Relaxed structures: Be2Zn3Se2Te3

In Be2Zn3Se2Te3, a fraction x of the Se atoms was replaced by S. Every composition used one cell of 20 atoms with 4 of these sites, and the atoms and the lattice relaxed.

Be2Zn3S2Te3 (Cm), relaxed in PBE:
{"group": "Cm", "cell": {"a": 6.974, "b": 4.041, "c": 16.591, "beta": 98.01}, "sites": [["Be", "2a", 0.0887, 0, 0.2675], ["Be", "2a", 0.2027, 0.5, 0.1044], ["S", "2a", 0.0463, 0, 0.1405], ["S", "2a", 0.1601, 0.5, 0.9786], ["Te", "2a", 0.2579, 0, 0.7737], ["Te", "2a", 0.3487, 0.5, 0.5467], ["Te", "2a", 0.4395, 0, 0.3189], ["Zn", "2a", 0.312, 0, 0.9348], ["Zn", "2a", 0.4017, 0.5, 0.7061], ["Zn", "2a", 0.4924, 0, 0.4789]]}
